Relaxed structures: MgZn2O3

In MgZn2O3, a fraction x of the Zn atoms was replaced by Cd. Every composition used one cell of 12 atoms with 4 of these sites, and the atoms and the lattice relaxed.

Mg2Zn3CdO6 (Cm), relaxed in r2SCAN (VASP):
{"group": "Cm", "cell": {"a": 12.071, "b": 3.301, "c": 7.794, "beta": 104.12}, "sites": [["Cd", "2a", 0.388, 0, 0.2768], ["Mg", "2a", 0.1159, 0, 0.2203], ["Mg", "2a", 0.4462, 0, 0.8807], ["O", "2a", 0.0031, 0, 0.3588], ["O", "2a", 0.0939, 0.5, 0.0707], ["O", "2a", 0.1469, 0.5, 0.686], ["O", "2a", 0.2535, 0, 0.4184], ["O", "2a", 0.3128, 0, 0.9904], ["O", "2a", 0.4286, 0.5, 0.7372], ["Zn", "2a", 0.0567, 0, 0.6147], ["Zn", "2a", 0.2185, 0.5, 0.9403], ["Zn", "2a", 0.2755, 0.5, 0.5664]]}

Mg2Zn3CdO6 (Cm), relaxed in PBEsol (VASP):
{"group": "Cm", "cell": {"a": 12.055, "b": 3.303, "c": 7.791, "beta": 104.08}, "sites": [["Cd", "2a", 0.3885, 0, 0.2769], ["Mg", "2a", 0.1163, 0, 0.2198], ["Mg", "2a", 0.4456, 0, 0.8802], ["O", "2a", 0.003, 0, 0.3594], ["O", "2a", 0.0935, 0.5, 0.0701], ["O", "2a", 0.1472, 0.5, 0.686], ["O", "2a", 0.2541, 0, 0.4187], ["O", "2a", 0.312, 0, 0.9915], ["O", "2a", 0.4284, 0.5, 0.7363], ["Zn", "2a", 0.057, 0, 0.6152], ["Zn", "2a", 0.2181, 0.5, 0.9408], ["Zn", "2a", 0.2756, 0.5, 0.5657]]}

MgZnCdO3 (Cm), relaxed in r2SCAN (VASP):
{"group": "Cm", "cell": {"a": 12.361, "b": 3.347, "c": 7.895, "beta": 103.72}, "sites": [["Cd", "2a", 0.2227, 0.5, 0.9538], ["Cd", "2a", 0.2802, 0.5, 0.5525], ["Mg", "2a", 0.1043, 0, 0.2237], ["Mg", "2a", 0.453, 0, 0.8915], ["O", "2a", 0.0853, 0.5, 0.0863], ["O", "2a", 0.1349, 0.5, 0.6729], ["O", "2a", 0.2578, 0, 0.3689], ["O", "2a", 0.3371, 0, 0.0216], ["O", "2a", 0.4377, 0.5, 0.7531], ["O", "2a", 0.4831, 0.5, 0.3528], ["Zn", "2a", 0.049, 0, 0.6068], ["Zn", "2a", 0.3942, 0, 0.2767]]}

MgZnCdO3 (Cm), relaxed in PBEsol (VASP):
{"group": "Cm", "cell": {"a": 12.336, "b": 3.347, "c": 7.897, "beta": 103.8}, "sites": [["Cd", "2a", 0.2226, 0.5, 0.9531], ["Cd", "2a", 0.2795, 0.5, 0.5529], ["Mg", "2a", 0.1053, 0, 0.2239], ["Mg", "2a", 0.4526, 0, 0.8906], ["O", "2a", 0.0859, 0.5, 0.0858], ["O", "2a", 0.1346, 0.5, 0.6731], ["O", "2a", 0.2591, 0, 0.3711], ["O", "2a", 0.3365, 0, 0.0221], ["O", "2a", 0.4371, 0.5, 0.752], ["O", "2a", 0.4833, 0.5, 0.3526], ["Zn", "2a", 0.0483, 0, 0.6067], ["Zn", "2a", 0.3945, 0, 0.2767]]}

Mg2ZnCd3O6 (Cm), relaxed in r2SCAN (VASP):
{"group": "Cm", "cell": {"a": 12.665, "b": 3.403, "c": 8.011, "beta": 103.93}, "sites": [["Cd", "2a", 0.2191, 0.5, 0.9516], ["Cd", "2a", 0.2759, 0.5, 0.5624], ["Cd", "2a", 0.3951, 0, 0.2751], ["Mg", "2a", 0.1075, 0, 0.2224], ["Mg", "2a", 0.4528, 0, 0.8843], ["O", "2a", 0.0012, 0, 0.364], ["O", "2a", 0.0838, 0.5, 0.0833], ["O", "2a", 0.1328, 0.5, 0.6778], ["O", "2a", 0.2514, 0, 0.3822], ["O", "2a", 0.33, 0, 0.9946], ["O", "2a", 0.4379, 0.5, 0.7489], ["Zn", "2a", 0.0517, 0, 0.6139]]}

Mg2ZnCd3O6 (Cm), relaxed in PBEsol (VASP):
{"group": "Cm", "cell": {"a": 12.622, "b": 3.403, "c": 8.01, "beta": 103.92}, "sites": [["Cd", "2a", 0.2191, 0.5, 0.9507], ["Cd", "2a", 0.2759, 0.5, 0.5628], ["Cd", "2a", 0.3948, 0, 0.2754], ["Mg", "2a", 0.1081, 0, 0.2222], ["Mg", "2a", 0.4528, 0, 0.8837], ["O", "2a", 0.0007, 0, 0.3637], ["O", "2a", 0.0845, 0.5, 0.0828], ["O", "2a", 0.1327, 0.5, 0.6776], ["O", "2a", 0.2522, 0, 0.3845], ["O", "2a", 0.3296, 0, 0.9959], ["O", "2a", 0.4375, 0.5, 0.7481], ["Zn", "2a", 0.0513, 0, 0.6133]]}

MgCd2O3 (Cm), relaxed in r2SCAN (VASP):
{"group": "Cm", "cell": {"a": 12.811, "b": 3.462, "c": 8.296, "beta": 104.9}, "sites": [["Cd", "2a", 0.0491, 0, 0.6114], ["Cd", "2a", 0.2196, 0.5, 0.9548], ["Cd", "2a", 0.2796, 0.5, 0.5561], ["Cd", "2a", 0.3913, 0, 0.2713], ["Mg", "2a", 0.1083, 0, 0.2157], ["Mg", "2a", 0.4472, 0, 0.8953], ["O", "2a", 0.0853, 0.5, 0.081], ["O", "2a", 0.1519, 0.5, 0.6861], ["O", "2a", 0.2518, 0, 0.3817], ["O", "2a", 0.3272, 0, 0.0015], ["O", "2a", 0.4311, 0.5, 0.7652], ["O", "2a", 0.4971, 0.5, 0.3404]]}

MgCd2O3 (Cm), relaxed in PBEsol (VASP):
{"group": "Cm", "cell": {"a": 12.769, "b": 3.463, "c": 8.273, "beta": 104.85}, "sites": [["Cd", "2a", 0.0492, 0, 0.6112], ["Cd", "2a", 0.2196, 0.5, 0.9545], ["Cd", "2a", 0.2797, 0.5, 0.5563], ["Cd", "2a", 0.3912, 0, 0.2719], ["Mg", "2a", 0.1089, 0, 0.2156], ["Mg", "2a", 0.4472, 0, 0.8943], ["O", "2a", 0.0858, 0.5, 0.0808], ["O", "2a", 0.1516, 0.5, 0.6858], ["O", "2a", 0.2526, 0, 0.3837], ["O", "2a", 0.3265, 0, 0.0021], ["O", "2a", 0.4308, 0.5, 0.7641], ["O", "2a", 0.4964, 0.5, 0.3404]]}
